Computed properties of PtCdAg2 (P4mm)

PtCdAg2 was derived from PtAuAg2 (P4mm) by replacing Au by Cd.

How was it computed?
Structure relaxed by r2SCAN in our DFT code. Relaxed separately: PBEsol (our DFT code).

Computing times, on virtual CPUs of a shared AMD EPYC server
Method | k-points | One run
r2SCAN (our DFT code) | 14×14×5 | 66 s on 1 CPU
PBEsol (our DFT code) | 14×14×5 | 43 s on 1 CPU
r2SCAN+SOC (our DFT code) | 14×14×5 | 2.5 min on 1 CPU
MS0 (VASP) | 14×14×5 | not given
HSE06 (our DFT code) | 11×11×4 | 67 s on 4 CPUs
RPA@r2SCAN (VASP) | n/a | not given
One run is the wall time to compute the 4-atom cell from scratch, at fixed geometry with those k-points, plus any analysis of its bands, orbitals and charges, which differs between methods. The RPA's time for a cell covers about twenty starts of its program, on the primitive cell and several k-meshes, which count as one run.

The plasma energy is the unscreened one, from the bands' slopes on the Fermi surface, which was sampled on a fine grid of its own, and not on the k-mesh. It is not the plasmon's energy, which is shifted by transitions between bands. Among metals that have been measured, Drude fits to optical data mostly come within 10% of such values for simple and noble metals. They are up to about 40% lower for transition metals and their compounds, and lower still for strongly correlated ones. The mean over directions is a root mean square. Spin-orbit coupling can matter with Pt: in tests on metals with 5d elements, it lowered the plasma energy by 5% typically and 17% at most. The resistivity is only the part that phonons cause in a perfect, ordered crystal, by the Boltzmann equation with harmonic phonons and no thermal expansion. In tests, half of 74 compounds measured 1.1 to 2 times r2SCAN's value, or 1.2 to 2.1 times PBEsol's, in part from their defects. A quarter measured more, carbides often several times as much, and a few about a third less than was computed. Spin-orbit coupling is left out, and can matter with Pt: in tests with Ta, W, Re, Ir and Pt, leaving it out put the resistivity 4 to 36% low. The mean over directions is the inverse of the mean conductivity, and is near a polycrystal's value.

Where are the atoms?
The crystal is tetragonal (P4mm). Its primitive cell in extended XYZ format, in Å:
4
Lattice="2.9514 0 0 0 2.9514 0 0 0 7.9177" pbc="T T T"
Ag 0 0 3.911
Ag 1.476 1.476 1.918
Pt 0 0 7.91
Cd 1.476 1.476 6.026

What does the calculation predict?
Method | Formation energy (eV/atom) | Volume per atom (Å³) | Resistivity from phonons at 300 K (mean over directions), in μΩ cm | Drude plasma energy (mean over directions), in eV
r2SCAN | −0.126 | 17.24 | 3.92 | 7.15
PBEsol | −0.102 | 16.71 | 3.64 | 7.07

It has no band gap in r2SCAN. It has none in HSE06 either.

What is known of its stability?
At 0 K, r2SCAN finds no imaginary vibration in a supercell of 200 atoms. The RPA's numerical error is about 5 meV per atom in a crystal with a clear gap and 15 in one without, or at times three times that, so it doesn't resolve smaller differences. In RPA@r2SCAN (VASP), at the r2SCAN geometry, this crystal's formation energy from the elements is −0.133 eV/atom.